Relaxed structures: MgSc4Ir2

In MgSc4Ir2, every Mg atom was replaced by Li or Cd. Each began in the structure of MgSc4Ir2, and the atoms and the lattice relaxed within its symmetry.

MgSc4Ir2 (R-3m), relaxed in PBEsol (our DFT code):
{"group": "R-3m", "cell": {"a": 4.611, "c": 21.959}, "sites": [["Ir", "6c", 0, 0, 0.2541], ["Mg", "3a", 0, 0, 0], ["Sc", "6c", 0, 0, 0.132], ["Sc", "6c", 0, 0, 0.3847]]}

MgSc4Ir2 (R-3m), relaxed in rMS-RPBEl (VASP):
{"group": "R-3m", "cell": {"a": 4.692, "c": 22.172}, "sites": [["Ir", "6c", 0, 0, 0.2543], ["Mg", "3a", 0, 0, 0], ["Sc", "6c", 0, 0, 0.1322], ["Sc", "6c", 0, 0, 0.3849]]}

MgSc4Ir2 (R-3m), relaxed in HSE03 (our DFT code):
{"group": "R-3m", "cell": {"a": 4.747, "c": 21.337}, "sites": [["Ir", "6c", 0, 0, 0.255], ["Mg", "3a", 0, 0, 0], ["Sc", "6c", 0, 0, 0.1341], ["Sc", "6c", 0, 0, 0.3845]]}

MgSc4Ir2 (R-3m), relaxed in HSE06 (our DFT code):
{"group": "R-3m", "cell": {"a": 4.764, "c": 21.174}, "sites": [["Ir", "6c", 0, 0, 0.2552], ["Mg", "3a", 0, 0, 0], ["Sc", "6c", 0, 0, 0.1346], ["Sc", "6c", 0, 0, 0.3843]]}

LiSc4Ir2 (R-3m), relaxed in HSE03 (our DFT code):
{"group": "R-3m", "cell": {"a": 4.607, "c": 21.844}, "sites": [["Ir", "6c", 0, 0, 0.2525], ["Li", "3a", 0, 0, 0], ["Sc", "6c", 0, 0, 0.1292], ["Sc", "6c", 0, 0, 0.3798]]}

LiSc4Ir2 (R-3m), relaxed in HSE06 (our DFT code):
{"group": "R-3m", "cell": {"a": 4.625, "c": 21.65}, "sites": [["Ir", "6c", 0, 0, 0.2526], ["Li", "3a", 0, 0, 0], ["Sc", "6c", 0, 0, 0.1295], ["Sc", "6c", 0, 0, 0.3799]]}

CdSc4Ir2 (R-3m), relaxed in PBEsol (our DFT code):
{"group": "R-3m", "cell": {"a": 4.612, "c": 21.974}, "sites": [["Cd", "3a", 0, 0, 0], ["Ir", "6c", 0, 0, 0.2531], ["Sc", "6c", 0, 0, 0.1319], ["Sc", "6c", 0, 0, 0.3848]]}

CdSc4Ir2 (R-3m), relaxed in rMS-RPBEl (VASP):
{"group": "R-3m", "cell": {"a": 4.684, "c": 22.199}, "sites": [["Cd", "3a", 0, 0, 0], ["Ir", "6c", 0, 0, 0.2532], ["Sc", "6c", 0, 0, 0.1319], ["Sc", "6c", 0, 0, 0.3847]]}

CdSc4Ir2 (R-3m), relaxed in HSE03 (our DFT code):
{"group": "R-3m", "cell": {"a": 4.676, "c": 21.978}, "sites": [["Cd", "3a", 0, 0, 0], ["Ir", "6c", 0, 0, 0.2533], ["Sc", "6c", 0, 0, 0.1327], ["Sc", "6c", 0, 0, 0.3856]]}

CdSc4Ir2 (R-3m), relaxed in HSE06 (our DFT code):
{"group": "R-3m", "cell": {"a": 4.678, "c": 21.927}, "sites": [["Cd", "3a", 0, 0, 0], ["Ir", "6c", 0, 0, 0.2534], ["Sc", "6c", 0, 0, 0.1328], ["Sc", "6c", 0, 0, 0.3857]]}
